Crystal record: RhCo3 (Cmc21)

This crystal was derived from IrCo3 (Cmc21; itself made from Co by substitution) by replacing Ir by Rh.

Structure relaxed by PBE in the program VASP. Relaxed separately: the machine-learned potential SevenNet-0.

Computing times, on virtual CPUs of a shared server
Method | k-points | One run
PBE (VASP) | 8×8×8 | 3.1 min on 4 CPUs
SevenNet-0 | n/a | under 1 s on 1 CPU
One run is the wall time to compute the 8-atom cell from scratch, at fixed geometry with those k-points, plus any analysis of its bands, orbitals and charges, which differs between methods.

The density of states is a broadened average over interpolated bands, and can be 20% or more from the value at the Fermi level itself. Bulk RhCo3 was computed with parallel spins. At its relaxed geometry under PBE, one antiparallel start ends about 140 meV per magnetic atom higher, and no other order was tried.

The crystal is orthorhombic (Cmc21). Its primitive cell in extended XYZ format, in Å:
8
Lattice="-4.8682 -0.0067 0 -2.1636 4.361 0 0 0 -4.4706" pbc="T T T"
Co -4.921 3.784 -3.731
Co -5.581 2.719 -1.496
Co -3.183 2.714 -0.745
Co -1.451 1.635 -3.731
Co -3.849 1.64 -2.981
Co -2.111 0.57 -1.496
Rh -2.515 3.794 -2.969
Rh -4.517 0.561 -0.734

At 0 K, SevenNet-0 finds no imaginary vibration in a supercell of 64 atoms. In PBE it is unstable against its elements.

Property | PBE | SevenNet-0
Formation energy (eV/atom) | 0.029 | 0.033
Spin moment per atom (μB) | 1.45 | n/a
Volume per atom (Å³) | 11.87 | 11.65
Bulk modulus (GPa) | n/a | 169
Density of states at E_F (states/eV per atom) | 1.00 | n/a

It has no band gap in PBE, and the states at the Fermi level are mainly Co d and Rh d.